Relaxed structures: Li2NbBiO6

One point defect at a time was put into Li2NbBiO6: Li vacancy (3-fold site); Bi-on-Nb antisite; Bi interstitial. The perfect cell has 40 atoms. Its lattice was held, and the atoms relaxed.

Li2NbBiO6 (R3), relaxed in PBE (VASP):
{"group": "R3", "cell": {"a": 5.404, "c": 14.592}, "sites": [["Bi", "3a", 0, 0, 0.1433], ["Li", "3a", 0, 0, 0.3635], ["Li", "3a", 0, 0, 0.6478], ["Nb", "3a", 0, 0, 0.8551], ["O", "9b", 0.0061, 0.7167, 0.7529], ["O", "9b", 0.0457, 0.3403, 0.9105]]}

A neutral Li vacancy (3-fold site) in Li2NbBiO6 (R3), 40-atom cell, spin-polarized, relaxed in PBE (VASP):
{"group": "R3", "cell": {"a": 10.809, "c": 14.592}, "sites": [["Bi", "3a", 0, 0, 0.8443], ["Bi", "9b", 0.0018, 0.5033, 0.8575], ["Li", "3a", 0, 0, 0.3538], ["Li", "9b", 0.0066, 0.498, 0.6351], ["Li", "9b", 0.0096, 0.5141, 0.3539], ["Nb", "3a", 0, 0, 0.1423], ["Nb", "9b", 0.0016, 0.497, 0.1451], ["O", "9b", 0.0016, 0.6452, 0.2485], ["O", "9b", 0.0021, 0.1428, 0.2457], ["O", "9b", 0.0219, 0.8509, 0.0886], ["O", "9b", 0.0254, 0.2138, 0.5852], ["O", "9b", 0.0271, 0.3536, 0.0874], ["O", "9b", 0.155, 0.6699, 0.0953], ["O", "9b", 0.1703, 0.1522, 0.7559], ["O", "9b", 0.1721, 0.4819, 0.5761]]}

A neutral Bi-on-Nb antisite in Li2NbBiO6 (R3), 40-atom cell, relaxed in PBE (VASP):
{"group": "R3", "cell": {"a": 10.809, "c": 14.592}, "sites": [["Bi", "3a", 0, 0, 0.1513], ["Bi", "3a", 0, 0, 0.8555], ["Bi", "9b", 0.1677, 0.8309, 0.1878], ["Li", "3a", 0, 0, 0.364], ["Li", "3a", 0, 0, 0.6354], ["Li", "9b", 0.0035, 0.5042, 0.3533], ["Li", "9b", 0.0104, 0.5065, 0.6355], ["Nb", "9b", 0.1671, 0.3345, 0.478], ["O", "9b", 0, 0.1525, 0.249], ["O", "9b", 0.0052, 0.6439, 0.2471], ["O", "9b", 0.0206, 0.3521, 0.0895], ["O", "9b", 0.0212, 0.1906, 0.5799], ["O", "9b", 0.0231, 0.8387, 0.0861], ["O", "9b", 0.1505, 0.6668, 0.0892], ["O", "9b", 0.1628, 0.1446, 0.7554], ["O", "9b", 0.1711, 0.4791, 0.5803]]}

A neutral Bi interstitial in Li2NbBiO6 (R3), 40-atom cell, spin-polarized, relaxed in PBE (VASP):
41
Lattice="5.4044 -3.1202 4.864 -5.4044 -3.1202 4.864 0 -6.2405 -4.864" pbc="T T T"
Li -2.782 -7.801 -2.174
Nb 0.088 -6.123 -2.005
O -1.717 -6.305 -1.21
O 0.889 -7.619 -1.068
O 0.592 -4.798 -0.86
Li 2.756 -7.838 -0.525
Li -0.344 -3.27 -0.165
Li -2.342 -7.647 0.149
Li 0.074 -6.158 1.059
O -0.637 -1.51 1.384
O 1.751 -9.345 1.505
O -3.852 -9.073 1.534
O 4.466 -8.044 1.45
O 1.983 -6.169 1.466
O -3.318 -6.093 1.476
O -0.913 -4.481 1.484
O 1.853 -3.267 1.458
O -0.907 -7.92 1.591
Nb 2.97 -4.599 2.292
Nb -0.106 -9.507 2.374
Nb -2.738 -4.557 2.36
Bi 2.672 -7.793 2.663
Bi 0.054 -3.062 2.743
Bi -2.572 -7.68 3.141
O 3.44 -6.084 3.685
O 3.549 -3.378 3.748
O -1.797 -2.996 3.698
O 1.039 -10.665 3.774
O -1.385 -9.556 3.803
O 0.914 -8.02 3.755
O -1.74 -5.752 3.797
O -4.068 -4.679 3.835
O 1.194 -4.483 3.754
Bi 0.198 -6.142 4.91
Li 2.769 -4.503 5.181
Li 0.231 -9.366 5.335
Li -2.663 -4.809 5.355
O -0.918 -7.814 6.136
O -0.853 -4.62 6.242
O 2.016 -6.141 6.353
Bi 0.153 -6.193 9.432
